Relaxed structures: Ti3W3Al2

In Ti3W3Al2, one W atom in 12 was replaced by Cr or Ta. All runs used one cell of 32 atoms, in which the atoms and the lattice relaxed.

Ti3W3Al2 (R32), relaxed in HSE06:
{"group": "R32", "cell": {"a": 7.122, "c": 8.586}, "sites": [["Al", "6c", 0, 0, 0.2487], ["Ti", "9e", 0, 0.7298, 0.5], ["W", "9d", 0, 0.2513, 0]]}

Cr substituting for W in Ti3W3Al2 (R32), 1 in 12, relaxed in r2SCAN:
32
Lattice="0 0.02 8.5729 -7.1337 4.0837 -2.8481 -7.1337 -4.0837 2.8481" pbc="T T T"
Ti -5.46 2.042 -1.424
W -5.352 0 0.005
W -8.038 1.553 0.018
Al -3.568 2.034 0.739
Ti -5.445 -2.042 1.424
Ti -9.751 -0.403 1.448
Ti -2.61 -0.406 1.418
Ti -6.198 2.464 1.435
Al -7.134 0.008 2.147
W -8.035 -2.539 2.816
W -11.598 0.51 2.87
W -4.469 0.513 2.869
W -8.914 2.052 2.862
Al -3.549 -2.019 3.583
Al -7.134 4.096 3.577
Ti -1.871 0.117 4.225
Ti -6.166 -1.616 4.277
Ti -9.005 -0.097 4.347
Ti -6.198 1.64 4.29
Al -7.141 -4.064 4.965
Al -10.683 2.039 4.99
Cr -8.964 -2.032 5.711
W -11.603 -0.493 5.704
W -4.464 -0.49 5.703
W -8.038 2.551 5.707
Al -7.141 0.001 6.456
Ti -6.166 -2.448 7.144
Ti -2.617 0.423 7.125
Ti -9.744 0.426 7.155
Al -10.701 -2.014 7.833
W -8.035 -1.525 8.605
W -12.486 0.02 8.568

Cr substituting for W in Ti3W3Al2 (R32), 1 in 12, relaxed in PBEsol:
32
Lattice="0 0.0183 8.5223 -7.0916 4.0574 -2.832 -7.0916 -4.0574 2.832" pbc="T T T"
Ti -5.419 2.029 -1.416
W -5.324 0 0.003
W -7.99 1.543 0.014
Al -3.544 2.023 0.727
Ti -5.408 -2.029 1.416
Ti -9.695 -0.406 1.437
Ti -2.598 -0.408 1.41
Ti -6.162 2.453 1.423
Al -7.093 0.01 2.143
W -7.985 -2.524 2.803
W -11.527 0.508 2.849
W -4.443 0.511 2.85
W -8.871 2.038 2.845
Al -7.093 4.066 3.548
Al -3.529 -2.006 3.551
Ti -1.851 0.114 4.199
Ti -6.133 -1.601 4.252
Ti -8.942 -0.096 4.323
Ti -6.162 1.623 4.267
Al -7.1 -4.036 4.947
Al -10.621 2.024 4.971
Cr -8.919 -2.02 5.677
W -11.535 -0.493 5.672
W -4.436 -0.49 5.674
W -7.99 2.533 5.676
Al -7.1 -0.004 6.408
Ti -6.133 -2.438 7.102
Ti -9.69 0.426 7.112
Ti -2.603 0.424 7.085
Al -10.636 -2.004 7.796
W -12.416 0.019 8.519
W -7.985 -1.515 8.551

Cr substituting for W in Ti3W3Al2 (R32), 1 in 12, relaxed in HSE06:
32
Lattice="0 0.0346 8.5573 -7.1398 4.072 -2.836 -7.1398 -4.072 2.836" pbc="T T T"
Ti -5.5 2.036 -1.418
W -5.356 -0.003 0.01
W -8.051 1.547 0.033
Al -3.582 2.02 0.733
Ti -5.464 -2.036 1.418
Ti -9.746 -0.375 1.45
Ti -2.59 -0.377 1.414
Ti -6.199 2.436 1.442
Al -7.136 0.009 2.15
W -8.05 -2.525 2.784
W -11.615 0.511 2.881
W -4.478 0.511 2.874
W -8.901 2.053 2.861
Al -3.543 -2.005 3.578
Ti -1.901 0.159 4.219
Ti -6.145 -1.625 4.265
Ti -9.041 -0.124 4.338
Ti -6.199 1.671 4.279
Al -7.144 -4.047 4.947
Al -10.683 2.04 4.979
Cr -8.974 -2.019 5.697
W -11.618 -0.477 5.683
W -4.475 -0.476 5.676
W -8.051 2.56 5.688
Al -14.276 0.026 6.407
Al -7.144 0.009 6.447
Ti -6.145 -2.413 7.129
Ti -9.73 0.411 7.144
Ti -2.606 0.41 7.108
Al -10.722 -1.985 7.824
W -12.496 0.038 8.547
W -8.05 -1.512 8.609

Ta substituting for W in Ti3W3Al2 (R32), 1 in 12, relaxed in r2SCAN:
32
Lattice="0 -0.002 8.6061 -7.1474 4.1264 -2.8696 -7.1474 -4.1264 2.8696" pbc="T T T"
Ti -5.467 2.063 -1.435
W -5.355 0.006 0.008
W -8.038 1.558 -0.02
Al -10.724 2.052 0.717
Ti -5.476 -2.063 1.435
Ti -9.785 -0.423 1.424
Ti -2.625 -0.423 1.44
Ti -6.192 2.48 1.433
Al -14.276 -0.008 2.133
Al -7.156 0 2.119
W -8.048 -2.561 2.883
W -11.615 0.516 2.868
W -4.479 0.496 2.862
W -8.943 2.062 2.868
Al -10.732 -2.053 3.589
Ti -6.179 -1.646 4.281
Ti -1.899 -0.052 4.339
Ti -9.046 0.05 4.267
Ti -6.192 1.645 4.303
Al -3.584 2.051 5.017
Ta -8.921 -2.064 5.738
W -11.626 -0.498 5.744
W -4.468 -0.518 5.738
W -8.038 2.566 5.756
Al -7.128 0.006 6.473
Al -0.009 -0.002 6.487
Ti -6.179 -2.483 7.195
Ti -9.772 0.421 7.167
Ti -2.637 0.421 7.182
Al -3.576 -2.054 7.889
W -8.048 -1.567 8.592
W -12.502 -0.008 8.599

Ta substituting for W in Ti3W3Al2 (R32), 1 in 12, relaxed in PBEsol:
32
Lattice="0 -0.0004 8.5564 -7.1017 4.0989 -2.8523 -7.1017 -4.0989 2.8523" pbc="T T T"
Ti -5.428 2.049 -1.426
W -5.325 0.004 0.006
W -7.986 1.544 -0.014
Al -10.654 2.041 0.706
Al -3.562 2.056 0.704
Ti -5.433 -2.049 1.426
Ti -9.722 -0.424 1.418
Ti -2.612 -0.426 1.43
Ti -6.157 2.467 1.426
Al -14.187 -0.009 2.131
Al -7.108 0 2.122
W -4.448 0.498 2.849
W -7.993 -2.549 2.858
W -11.54 0.515 2.852
W -8.886 2.049 2.852
Ti -8.983 0.041 4.248
Ti -6.144 -1.63 4.259
Ti -1.881 -0.042 4.309
Ti -6.157 1.632 4.278
Al -3.562 2.042 5
Ta -8.87 -2.05 5.704
W -11.55 -0.499 5.708
W -4.438 -0.516 5.705
W -7.986 2.555 5.718
Al -7.085 0.008 6.426
Al -0.006 -0.001 6.434
Ti -6.144 -2.469 7.15
Ti -9.714 0.426 7.127
Ti -2.62 0.424 7.138
Al -3.553 -2.042 7.851
W -7.993 -1.55 8.55
W -12.426 -0.005 8.551

Ta substituting for W in Ti3W3Al2 (R32), 1 in 12, relaxed in HSE06:
32
Lattice="0 -0.0088 8.584 -7.155 4.1255 -2.8656 -7.155 -4.1255 2.8656" pbc="T T T"
Ti -5.497 2.063 -1.433
W -5.358 0.009 0.012
W -8.048 1.562 -0.032
Al -10.736 2.044 0.703
Ti -5.517 -2.063 1.433
Ti -9.793 -0.406 1.424
Ti -2.603 -0.392 1.444
Ti -6.185 2.46 1.427
Al -14.282 -0.008 2.129
Al -7.177 -0.004 2.102
W -4.493 0.485 2.838
W -8.068 -2.557 2.91
W -11.63 0.513 2.852
W -8.948 2.058 2.859
Al -10.744 -2.042 3.592
Ti -6.159 -1.668 4.264
Ti -1.931 -0.079 4.331
Ti -9.086 0.07 4.253
Ti -6.185 1.657 4.292
Al -3.589 2.033 4.992
Ta -8.897 -2.067 5.725
W -11.648 -0.494 5.746
W -4.475 -0.522 5.732
W -8.048 2.555 5.75
Al -7.127 -0.001 6.455
Al -0.022 -0.005 6.482
Ti -9.758 0.383 7.14
Ti -6.159 -2.467 7.185
Ti -2.638 0.397 7.16
Al -3.581 -2.053 7.881
W -8.068 -1.577 8.54
W -12.513 -0.018 8.572
